Computed properties of PbWSSe3 (Pm)

PbWSSe3 was built from SnMoSSe3 (Pm; itself made from SnSe2 by substitution) by replacing Mo by W, then replacing Sn by Pb.

r2SCAN+rVV10: meta-GGA DFT (our DFT code), gave the structure
rVV10: plane-wave DFT (our DFT code), relaxed for itself
RPA@r2SCAN: random-phase approximation (VASP), at the r2SCAN+rVV10 geometry

Computing times, on virtual CPUs of a shared AMD EPYC server
Method | k-points | One run
r2SCAN+rVV10 (our DFT code) | 6×10×5 | 2.5 min on 1 CPU
r2SCAN+rVV10 (VASP) | 6×10×5 | not given
rVV10 (our DFT code) | 6×10×5 | 1.7 min on 1 CPU
MS-B86bl (VASP) | 6×10×5 | not given
LAK (VASP) | 6×10×5 | not given
HSE06 (our DFT code) | 5×8×4 | 2.6 min on 4 CPUs
RPA@r2SCAN (VASP) | n/a | not given
One run is the wall time to compute the 6-atom cell from scratch, at fixed geometry with those k-points, plus any analysis of its bands, orbitals and charges, which differs between methods. The RPA's time for a cell covers about twenty starts of its program, on the primitive cell and several k-meshes, which count as one run.

A machine-learned potential finds that this structure, once disturbed, distorts and gains at least 24 meV per atom. The formation energy's elemental references include the S8 molecule. The RPA's numerical error is about 5 meV per atom in a crystal with a clear gap and 15 in one without, or at times three times that, so it doesn't resolve smaller differences. The density of states is a broadened average over interpolated bands, and can be 20% or more from the value at the Fermi level itself.

Property | Method and value
Formation energy (eV/atom) | r2SCAN+rVV10 gives −0.347, rVV10 gives −0.280, RPA@r2SCAN gives −0.299
Volume per atom (Å³) | r2SCAN+rVV10 gives 24.73, rVV10 gives 25.78
Density of states at E_F (states/eV per atom) | r2SCAN+rVV10 gives 0.23, rVV10 gives 0.26

It has no band gap in r2SCAN+rVV10, and the states at the Fermi level are mainly Se p and W d. It has none in HSE06 either.

The crystal is monoclinic (Pm). Its primitive cell in JSON:
{"lattice_angstrom": [[5.7941, 0.0, -0.199], [0.0, 3.5771, 0.0], [-0.1841, 0.0, 7.166]], "species": ["S", "Se", "Se", "Se", "W", "Pb"], "fractional": [[0.741, 0.5, 0.2245], [0.2726, 0.5, 0.7822], [0.7402, 0.0, 0.6438], [0.2481, 0.0, 0.37], [0.968, 0.5, 0.4836], [0.0301, 0.0, 0.9959]]}